Computed properties of TiNbCu (P4/nmm)

TiNbCu was derived from TiWCu (P4/nmm) by replacing W by Nb.

Our DFT code relaxed the cell in r2SCAN, with our DFT code's soft PAW datasets, plane waves to 500 eV, Gaussian smearing of 0.1 eV. A copy was also relaxed with PBEsol (our DFT code).

Computing times, on virtual CPUs of a shared AMD EPYC server
Method | k-points | One run
r2SCAN (our DFT code) | 11×11×4 | 48 s on 1 CPU
PBEsol (our DFT code) | 11×11×4 | 25 s on 1 CPU
SCAN (VASP) | 11×11×4 | not given
HSE06 (our DFT code) | 9×9×3 | 67 s on 2 CPUs
HISS+SOC (our DFT code) | 9×9×3 | 2.7 min on 12 CPUs
One run is the wall time to compute the 6-atom cell from scratch, at fixed geometry with those k-points, plus any analysis of its bands, orbitals and charges, which differs between methods.

The plasma energy is the unscreened one, from the bands' slopes on the Fermi surface, which was sampled on a fine grid of its own, and not on the k-mesh. It is not the plasmon's energy, which is shifted by transitions between bands. Among metals that have been measured, Drude fits to optical data mostly come within 10% of such values for simple and noble metals. They are up to about 40% lower for transition metals and their compounds, and lower still for strongly correlated ones. The mean over directions is a root mean square, and can be far from the value in any one direction: here the values in the basal plane and along c differ by a factor of up to 1.6. The resistivity is only the part that phonons cause in a perfect, ordered crystal, by the Boltzmann equation with harmonic phonons and no thermal expansion. In tests, half of 74 compounds measured 1.1 to 2 times r2SCAN's value, or 1.2 to 2.1 times PBEsol's, in part from their defects. A quarter measured more, carbides often several times as much, and a few about a third less than was computed. The mean over directions is the inverse of the mean conductivity, and is near a polycrystal's value.

The crystal is tetragonal, P4/nmm (No. 129, origin choice 1), with a = 3.211 Å, c = 8.983 Å. Its sites are Ti 2c (1/2, 0, 0.226); Cu 2c (0, 1/2, 0.070); Nb 2c (0, 1/2, 0.410).

At 0 K, r2SCAN finds no imaginary vibration in a supercell of 192 atoms.

Method | Formation energy (eV/atom) | Volume per atom (Å³) | Resistivity from phonons at 300 K (mean over directions), in μΩ cm | Drude plasma energy (mean over directions), in eV
r2SCAN | −0.082 | 15.44 | 27.4 | 5.23
PBEsol | −0.091 | 15.06 | 23.9 | 5.15

It has no band gap in r2SCAN, and the states at the Fermi level are mainly Ti d and Nb d. It has none in HSE06 or HISS+SOC either. Local-orbital vdW-DF2 in the program SIESTA disagrees on the volume per atom, giving 16.68 Å³.